Relaxed structures: Na4NCl

In Na4NCl, every Na atom was replaced by Li, K or Ag. Each began in the structure of Na4NCl, and the atoms and the lattice relaxed within its symmetry.

Na4NCl (P-6m2), unstable to distortion according to a learned potential, relaxed in rev-vdW-DF2 (VASP):
{"group": "P-6m2", "cell": {"a": 4.363, "c": 7.129}, "sites": [["Cl", "1d", "1/3", "2/3", 0.5], ["N", "1a", 0, 0, 0], ["Na", "1b", 0, 0, 0.5], ["Na", "1c", "1/3", "2/3", 0], ["Na", "2i", "2/3", "1/3", 0.1876]]}

Li4NCl (P-6m2), unstable to distortion according to a learned potential, relaxed in rev-vdW-DF2 (VASP):
{"group": "P-6m2", "cell": {"a": 3.636, "c": 6.614}, "sites": [["Cl", "1d", "1/3", "2/3", 0.5], ["Li", "1b", 0, 0, 0.5], ["Li", "1c", "1/3", "2/3", 0], ["Li", "2i", "2/3", "1/3", 0.1611], ["N", "1a", 0, 0, 0]]}

Ag4NCl (P-6m2), held on the lattice of Na4NCl, relaxed in rev-vdW-DF2 (VASP):
{"group": "P-6m2", "cell": {"a": 4.363, "c": 7.117}, "sites": [["Ag", "1b", 0, 0, 0.5], ["Ag", "1c", "1/3", "2/3", 0], ["Ag", "2i", "2/3", "1/3", 0.192], ["Cl", "1d", "1/3", "2/3", 0.5], ["N", "1a", 0, 0, 0]]}
